Ba6Ru2N6O (R-3)

This crystal was built from Ba6Os2N6O (R-3) by replacing Os by Ru.

How was it computed?
r2SCAN: meta-GGA DFT (our DFT code), gave the structure
PBEsol: plane-wave DFT (our DFT code), relaxed for itself
SevenNet-0: machine-learned potential, relaxed for itself
HSE06: hybrid DFT (our DFT code), relaxed for itself

Computing times, on virtual CPUs of a shared AMD EPYC server
Method | k-points | One run
r2SCAN (our DFT code) | 5×5×5 | 2.1 min on 1 CPU
r2SCAN (VASP) | 5×5×5 | not given
PBEsol (our DFT code) | 5×5×5 | 86 s on 1 CPU
r2SCAN+D3(BJ) (our DFT code) | 5×5×5 | 86 s on 1 CPU
HSE06 (our DFT code) | 5×5×5 | 53 s on 12 CPUs
HISS (our DFT code) | 5×5×5 | 59 s on 12 CPUs
HSE06 (VASP) | 3×3×3 | not given
SevenNet-0 | n/a | under 1 s on 1 CPU
PBEsol+DMFT (w2dynamics) | 6×6×6 | not given
One run is the wall time to compute the 15-atom cell from scratch, at fixed geometry with those k-points, plus any analysis of its bands, orbitals and charges, which differs between methods. DMFT's k-points and times are for primitive cells, which can have fewer atoms, and one run covers its bands and all the iterations of its loop.

r2SCAN tends to overstate a metal's moments. The density of states is a broadened average over interpolated bands, and can be 20% or more from the value at the Fermi level itself. Bulk Ba6Ru2N6O was computed with parallel spins. At its relaxed geometry under PBEsol, one antiparallel start ends within 15 meV per magnetic atom, so the true order is left open. That test may not hold for r2SCAN, which finds much larger moments.

Where are the atoms?
data_Ba6Ru2N6O
_symmetry_space_group_name_H-M 'R-3'
_symmetry_Int_Tables_number 148
_cell_length_a 8.073
_cell_length_b 8.073
_cell_length_c 17.22
_cell_angle_alpha 90
_cell_angle_beta 90
_cell_angle_gamma 120
loop_
_atom_site_label
_atom_site_fract_x
_atom_site_fract_y
_atom_site_fract_z
N1 0.0064 0.2274 0.2482
O1 0 0 0
Ba1 0.0799 0.3178 0.0817
Ru1 0 0 0.2494

What is known of its stability?
At 0 K, SevenNet-0 finds no imaginary vibration at the zone centre.

What does the calculation predict?
Property | r2SCAN | PBEsol | SevenNet-0 | HSE06
Formation energy (eV/atom) | −0.938 | −0.823 | −0.789 | n/a
Spin moment per atom (μB) | 0.14 | 0.13 | n/a | 0.27
Volume per atom (Å³) | 21.60 | 20.72 | 22.36 | n/a
Bulk modulus (GPa) | n/a | n/a | 34 | n/a
Density of states within 0.4 eV of E_F (states/eV per atom) | 0.36 | 0.53 | n/a | n/a

It has no band gap in r2SCAN, and the states at the Fermi level are mainly N p and Ru d. Dynamical mean-field theory (PBEsol+DMFT in w2dynamics; U = 4.8 eV and J = 0.62 eV on Ru d; a static U of 6 eV on N p and 8 eV on O p) describes the paramagnet at 600 K. Such results depend on U and J, and some true Mott insulators stay metals. The paramagnet is a bad metal, in which d electrons of Ru scatter too strongly to form quasiparticles, so it has no mass enhancement. It has unscreened d moments of up to 0.8 μB.